Relaxed structures: U2RhC2

Films of U2RhC2 with (001) faces were cut to different thicknesses. Each has the bulk's composition, and bare surfaces. The in-plane lattice was held at the bulk's, and all atoms relaxed.

U2RhC2 (I4/mmm), spin-polarized, relaxed in PBEsol (our DFT code):
{"group": "I4/mmm", "cell": {"a": 3.419, "c": 12.318}, "sites": [["C", "4e", 0, 0, 0.1714], ["Rh", "2a", 0, 0, 0], ["U", "4e", 0, 0, 0.3553]]}

U2RhC2 (I4/mmm), spin-polarized, relaxed in r2SCAN (VASP) (doubtful):
{"group": "I4/mmm", "cell": {"a": 3.474, "c": 12.591}, "sites": [["C", "4e", 0, 0, 0.1702], ["Rh", "2a", 0, 0, 0], ["U", "4e", 0, 0, 0.354]]}

The (001) surface of U2RhC2 (I4/mmm), 6.2 Å film, spin-polarized, relaxed in PBEsol (our DFT code):
5
Lattice="3.4192 0 0 0 3.4192 0 0 0 17.2229" pbc="T T F"
C 1.71 1.71 6.474
U 0 0 6.8
Rh 1.71 1.71 8.611
U 0 0 10.423
C 1.71 1.71 10.748

The (001) surface of U2RhC2 (I4/mmm), 12.3 Å film, spin-polarized, relaxed in PBEsol (our DFT code):
10
Lattice="3.4192 0 0 0 3.4192 0 0 0 23.3823" pbc="T T F"
C 1.71 1.71 6.465
U 0 0 6.795
Rh 1.71 1.71 8.602
U 0 0 10.395
C 1.71 1.71 10.718
C 0 0 12.665
U 1.71 1.71 12.987
Rh 0 0 14.781
U 1.71 1.71 16.587
C 0 0 16.917

The (001) surface of U2RhC2 (I4/mmm), 12.3 Å film, spin-polarized, relaxed in r2SCAN (VASP) (doubtful):
10
Lattice="3.4737 0 0 0 3.4737 0 0 0 23.3823" pbc="T T F"
C 1.737 1.737 6.357
U 0 0 6.691
Rh 1.737 1.737 8.537
U 0 0 10.38
C 1.737 1.737 10.69
C 0 0 12.692
U 1.737 1.737 13.003
Rh 0 0 14.846
U 1.737 1.737 16.691
C 0 0 17.025

The (001) surface of U2RhC2 (I4/mmm), 18.5 Å film, spin-polarized, relaxed in PBEsol (our DFT code):
15
Lattice="3.4192 0 0 0 3.4192 0 0 0 29.5417" pbc="T T F"
C 1.71 1.71 6.463
U 0 0 6.795
Rh 1.71 1.71 8.601
U 0 0 10.393
C 1.71 1.71 10.718
C 0 0 12.66
U 1.71 1.71 12.988
Rh 0 0 14.771
U 1.71 1.71 16.554
C 0 0 16.882
C 1.71 1.71 18.824
U 0 0 19.148
Rh 1.71 1.71 20.941
U 0 0 22.747
C 1.71 1.71 23.078
